Relaxed structures: MgRuIn

Biaxial strain was applied to MgRuIn in the (001) plane. Positive strain is tensile. Indices refer to the conventional cell of the ordered crystal (Amm2). The atoms and the rest of the lattice relaxed, so that the only stress is the imposed one.

MgRuIn (Amm2), relaxed in r2SCAN+D3(BJ) (our DFT code):
{"group": "Amm2", "cell": {"a": 4.39, "b": 3.341, "c": 13.682}, "sites": [["In", "2a", 0, 0, 0.3307], ["In", "2b", 0.5, 0, 0.1319], ["Mg", "2a", 0, 0, 0.0022], ["Mg", "2b", 0.5, 0, 0.8144], ["Ru", "2a", 0, 0, 0.6683], ["Ru", "2b", 0.5, 0, 0.4694]]}

MgRuIn (Amm2), -1.2% biaxial strain in the (001) plane, relaxed in r2SCAN (our DFT code):
{"group": "Amm2", "cell": {"a": 4.362, "b": 3.32, "c": 13.889}, "sites": [["In", "2a", 0, 0, 0.6682], ["In", "2b", 0.5, 0, 0.8689], ["Mg", "2a", 0, 0, 0.9973], ["Mg", "2b", 0.5, 0, 0.1869], ["Ru", "2a", 0, 0, 0.3302], ["Ru", "2b", 0.5, 0, 0.5315]]}

MgRuIn (Amm2), -1.2% biaxial strain in the (001) plane, relaxed in PBEsol (VASP):
{"group": "Amm2", "cell": {"a": 4.352, "b": 3.291, "c": 13.86}, "sites": [["In", "2a", 0, 0, 0.3328], ["In", "2b", 0.5, 0, 0.1307], ["Mg", "2a", 0, 0, 0.0034], ["Mg", "2b", 0.5, 0, 0.8114], ["Ru", "2a", 0, 0, 0.6707], ["Ru", "2b", 0.5, 0, 0.468]]}

MgRuIn (Amm2), -1.2% biaxial strain in the (001) plane, relaxed in r2SCAN+D3(BJ) (our DFT code):
{"group": "Amm2", "cell": {"a": 4.337, "b": 3.301, "c": 13.801}, "sites": [["In", "2a", 0, 0, 0.3319], ["In", "2b", 0.5, 0, 0.1315], ["Mg", "2a", 0, 0, 0.0026], ["Mg", "2b", 0.5, 0, 0.8129], ["Ru", "2a", 0, 0, 0.6695], ["Ru", "2b", 0.5, 0, 0.4686]]}

MgRuIn (Amm2), -1.2% biaxial strain in the (001) plane, relaxed in HSE06 (our DFT code):
{"group": "Amm2", "cell": {"a": 4.344, "b": 3.321, "c": 13.821}, "sites": [["In", "2a", 0, 0, 0.3308], ["In", "2b", 0.5, 0, 0.1317], ["Mg", "2a", 0, 0, 0.0021], ["Mg", "2b", 0.5, 0, 0.8144], ["Ru", "2a", 0, 0, 0.669], ["Ru", "2b", 0.5, 0, 0.4688]]}

MgRuIn (Amm2), -2.4% biaxial strain in the (001) plane, relaxed in r2SCAN (our DFT code):
{"group": "Amm2", "cell": {"a": 4.309, "b": 3.279, "c": 14.021}, "sites": [["In", "2a", 0, 0, 0.3332], ["In", "2b", 0.5, 0, 0.1306], ["Mg", "2a", 0, 0, 0.0032], ["Mg", "2b", 0.5, 0, 0.8112], ["Ru", "2a", 0, 0, 0.6712], ["Ru", "2b", 0.5, 0, 0.4675]]}

MgRuIn (Amm2), -2.4% biaxial strain in the (001) plane, relaxed in PBEsol (VASP):
{"group": "Amm2", "cell": {"a": 4.299, "b": 3.251, "c": 14.0}, "sites": [["In", "2a", 0, 0, 0.3343], ["In", "2b", 0.5, 0, 0.1301], ["Mg", "2a", 0, 0, 0.004], ["Mg", "2b", 0.5, 0, 0.8095], ["Ru", "2a", 0, 0, 0.6721], ["Ru", "2b", 0.5, 0, 0.467]]}

MgRuIn (Amm2), -2.4% biaxial strain in the (001) plane, relaxed in r2SCAN+D3(BJ) (our DFT code):
{"group": "Amm2", "cell": {"a": 4.285, "b": 3.261, "c": 13.932}, "sites": [["In", "2a", 0, 0, 0.3333], ["In", "2b", 0.5, 0, 0.1309], ["Mg", "2a", 0, 0, 0.0031], ["Mg", "2b", 0.5, 0, 0.8111], ["Ru", "2a", 0, 0, 0.6709], ["Ru", "2b", 0.5, 0, 0.4677]]}

MgRuIn (Amm2), -2.4% biaxial strain in the (001) plane, relaxed in HSE06 (our DFT code):
{"group": "Amm2", "cell": {"a": 4.292, "b": 3.28, "c": 13.941}, "sites": [["In", "2a", 0, 0, 0.3322], ["In", "2b", 0.5, 0, 0.1313], ["Mg", "2a", 0, 0, 0.0026], ["Mg", "2b", 0.5, 0, 0.8126], ["Ru", "2a", 0, 0, 0.6703], ["Ru", "2b", 0.5, 0, 0.4679]]}

MgRuIn (Amm2), -3.6% biaxial strain in the (001) plane, relaxed in r2SCAN (our DFT code):
{"group": "Amm2", "cell": {"a": 4.256, "b": 3.239, "c": 14.17}, "sites": [["In", "2a", 0, 0, 0.3349], ["In", "2b", 0.5, 0, 0.1298], ["Mg", "2a", 0, 0, 0.0038], ["Mg", "2b", 0.5, 0, 0.809], ["Ru", "2a", 0, 0, 0.6728], ["Ru", "2b", 0.5, 0, 0.4665]]}

MgRuIn (Amm2), -3.6% biaxial strain in the (001) plane, relaxed in PBEsol (VASP):
{"group": "Amm2", "cell": {"a": 4.246, "b": 3.211, "c": 14.16}, "sites": [["In", "2a", 0, 0, 0.3361], ["In", "2b", 0.5, 0, 0.1292], ["Mg", "2a", 0, 0, 0.0047], ["Mg", "2b", 0.5, 0, 0.8071], ["Ru", "2a", 0, 0, 0.6739], ["Ru", "2b", 0.5, 0, 0.4659]]}

MgRuIn (Amm2), -3.6% biaxial strain in the (001) plane, relaxed in r2SCAN+D3(BJ) (our DFT code):
{"group": "Amm2", "cell": {"a": 4.232, "b": 3.221, "c": 14.079}, "sites": [["In", "2a", 0, 0, 0.3349], ["In", "2b", 0.5, 0, 0.1301], ["Mg", "2a", 0, 0, 0.0037], ["Mg", "2b", 0.5, 0, 0.8089], ["Ru", "2a", 0, 0, 0.6725], ["Ru", "2b", 0.5, 0, 0.4667]]}

MgRuIn (Amm2), -3.6% biaxial strain in the (001) plane, relaxed in HSE06 (our DFT code):
{"group": "Amm2", "cell": {"a": 4.239, "b": 3.24, "c": 14.08}, "sites": [["In", "2a", 0, 0, 0.3339], ["In", "2b", 0.5, 0, 0.1307], ["Mg", "2a", 0, 0, 0.0031], ["Mg", "2b", 0.5, 0, 0.8104], ["Ru", "2a", 0, 0, 0.6719], ["Ru", "2b", 0.5, 0, 0.467]]}

MgRuIn (Amm2), -3.6% biaxial strain in the (001) plane, other dimensions held, relaxed in r2SCAN (our DFT code):
{"group": "Amm2", "cell": {"a": 4.256, "b": 3.239, "c": 13.769}, "sites": [["In", "2a", 0, 0, 0.3332], ["In", "2b", 0.5, 0, 0.1315], ["Mg", "2a", 0, 0, 0.0029], ["Mg", "2b", 0.5, 0, 0.8111], ["Ru", "2a", 0, 0, 0.6701], ["Ru", "2b", 0.5, 0, 0.4681]]}

MgRuIn (Amm2), -3.6% biaxial strain in the (001) plane, other dimensions held, relaxed in PBEsol (VASP):
{"group": "Amm2", "cell": {"a": 4.246, "b": 3.211, "c": 13.734}, "sites": [["In", "2a", 0, 0, 0.3341], ["In", "2b", 0.5, 0, 0.131], ["Mg", "2a", 0, 0, 0.0036], ["Mg", "2b", 0.5, 0, 0.8096], ["Ru", "2a", 0, 0, 0.6709], ["Ru", "2b", 0.5, 0, 0.4676]]}

MgRuIn (Amm2), -3.6% biaxial strain in the (001) plane, other dimensions held, relaxed in r2SCAN+D3(BJ) (our DFT code):
{"group": "Amm2", "cell": {"a": 4.232, "b": 3.221, "c": 13.682}, "sites": [["In", "2a", 0, 0, 0.3332], ["In", "2b", 0.5, 0, 0.1318], ["Mg", "2a", 0, 0, 0.0028], ["Mg", "2b", 0.5, 0, 0.811], ["Ru", "2a", 0, 0, 0.6698], ["Ru", "2b", 0.5, 0, 0.4682]]}

MgRuIn (Amm2), -3.6% biaxial strain in the (001) plane, other dimensions held, relaxed in HSE06 (our DFT code):
{"group": "Amm2", "cell": {"a": 4.239, "b": 3.24, "c": 13.711}, "sites": [["In", "2a", 0, 0, 0.3324], ["In", "2b", 0.5, 0, 0.1321], ["Mg", "2a", 0, 0, 0.0024], ["Mg", "2b", 0.5, 0, 0.8123], ["Ru", "2a", 0, 0, 0.6694], ["Ru", "2b", 0.5, 0, 0.4684]]}
